Relaxed structures: KC

Films of KC with (100) faces were cut to different thicknesses. Each has the bulk's composition, and bare surfaces. The in-plane lattice was held at the bulk's, and all atoms relaxed.

KC (Immm), relaxed in PBEsol (GPAW):
{"group": "Immm", "cell": {"a": 4.674, "b": 5.965, "c": 7.225}, "sites": [["C", "4g", 0, 0.394, 0], ["K", "4i", 0, 0, 0.2483]]}

The (100) surface of KC (Immm), 4.7 Å film, relaxed in PBEsol (GPAW):
8
Lattice="5.9654 0 0 0 7.2245 0 0 0 15.3369" pbc="T T F"
K 2.983 1.959 6.532
K 2.983 5.266 6.532
C 0.633 3.612 6.766
C 5.333 3.612 6.766
C 2.35 0 8.571
C 3.615 0 8.571
K 0 1.653 8.805
K 0 5.571 8.805

The (100) surface of KC (Immm), 7.0 Å film, relaxed in PBEsol (GPAW):
12
Lattice="5.9654 0 0 0 7.2245 0 0 0 17.6739" pbc="T T F"
K 2.983 1.939 6.555
C 0.633 3.612 6.593
C 5.332 3.612 6.593
K 2.983 5.286 6.555
C 2.35 0 8.837
C 3.615 0 8.837
K 0 1.794 8.837
K 0 5.431 8.837
K 2.983 1.939 11.119
C 0.633 3.612 11.081
C 5.332 3.612 11.081
K 2.983 5.286 11.119

The (100) surface of KC (Immm), 9.3 Å film, relaxed in PBEsol (GPAW):
16
Lattice="5.9654 0 0 0 7.2245 0 0 0 20.0108" pbc="T T F"
K 2.983 1.94 6.527
K 2.983 5.284 6.527
C 0.633 3.612 6.651
C 5.332 3.612 6.651
C 2.35 0 8.719
C 3.615 0 8.719
K 0 1.79 8.871
K 0 5.435 8.871
K 2.983 1.823 11.139
K 2.983 5.402 11.139
C 0.633 3.612 11.292
C 5.333 3.612 11.292
C 2.35 0 13.36
C 3.616 0 13.36
K 0 1.672 13.483
K 0 5.553 13.483

The (100) surface of KC (Immm), 11.7 Å film, relaxed in PBEsol (GPAW):
20
Lattice="5.9654 0 0 0 7.2245 0 0 0 22.3477" pbc="T T F"
K 2.983 1.94 6.523
K 2.983 5.285 6.523
C 0.633 3.612 6.599
C 5.332 3.612 6.599
C 2.35 0 8.753
C 3.615 0 8.753
K 0 1.795 8.827
K 0 5.43 8.827
K 2.983 1.813 11.174
C 0.633 3.612 11.174
C 5.333 3.612 11.174
K 2.983 5.411 11.174
K 0 1.795 13.52
K 0 5.43 13.52
C 2.35 0 13.594
C 3.615 0 13.594
C 0.633 3.612 15.749
C 5.332 3.612 15.749
K 2.983 1.94 15.824
K 2.983 5.285 15.824
